Monoclinic ScIn2Al2N5 from first principles

ScIn2Al2N5 was derived from ScIn2Ga2N5 (Cm; itself made from GaN by substitution) by replacing Ga by Al.

How was it computed?
Our DFT code relaxed the cell in HSE06, with our DFT code's soft PAW datasets, plane waves to 420 eV, Gaussian smearing of 0.02 eV, and energies, forces and stresses corrected to twice the k-points along each axis by r2SCAN's change. A copy was also relaxed with r2SCAN (our DFT code) and r2SCAN+SOC (our DFT code).

Computing times, on virtual CPUs of a shared AMD EPYC server
Method | k-points | One run
HSE06 (our DFT code) | 5×5×5 | 71 s on 2 CPUs
r2SCAN (our DFT code) | 7×7×7 | 2 min on 1 CPU
r2SCAN+SOC (our DFT code) | 7×7×7 | 98 s on 2 CPUs
DSH (our DFT code) | 4×4×4 | 86 s on 1 CPU
RPA@r2SCAN (VASP) | n/a | not given
One run is the wall time to compute the 10-atom cell from scratch, at fixed geometry with those k-points, plus any analysis of its bands, orbitals and charges, which differs between methods. One run of DSH (our DFT code) leaves out the run for its permittivity. Semilocal runs correct the energies, forces and stresses of HSE06 (our DFT code) for a coarse k-mesh, and a single run's time leaves them out. The RPA's time for a cell covers about twenty starts of its program, on the primitive cell and several k-meshes, which count as one run.

The HSE06 k-mesh is coarse, which can put its gap about 0.05 eV off.

Where are the atoms?
The crystal is monoclinic (Cm). Its primitive cell in POSCAR format:
ScIn2Al2N5
1.0
0 -3.3153 0
-5.4655 1.6576 0.0031
-1.4864 1.6576 -7.1735
N Sc Al In
5 1 2 2
Direct
0.4029 0.9569 0.849
0.6028 0.5709 0.6348
0.7713 0.1302 0.4125
0.9986 0.721 0.2762
0.2254 0.3783 0.0726
0.2008 0.6022 0.7994
0.5921 0.7861 0.3982
0.8042 0.4034 0.205
0.0126 0.0031 0.0221
0.3891 0.198 0.5802

What is known of its stability?
At 0 K, PBEsol in our DFT code finds no imaginary vibration at the zone centre. The RPA's numerical error is about 5 meV per atom in a crystal with a clear gap and 15 in one without, or at times three times that, so it doesn't resolve smaller differences. In RPA@r2SCAN (VASP), at the HSE06 geometry, this crystal's formation energy from the elements is −0.932 eV/atom.

What does the calculation predict?
Property | HSE06 | r2SCAN | r2SCAN+SOC
Band gap (eV) | 2.71 | 1.99 | 1.99
Formation energy (eV/atom) | −0.856 | −0.994 | −0.994
Volume per atom (Å³) | 13.00 | 13.07 | 13.07
Bulk modulus (GPa) | 168 | 165 | n/a
Harmonic-mean electron mass (m_e) | 0.281 | 0.281 | 0.281
Shear modulus (GPa) | 73 | 71 | n/a

In HSE06 the gap is indirect.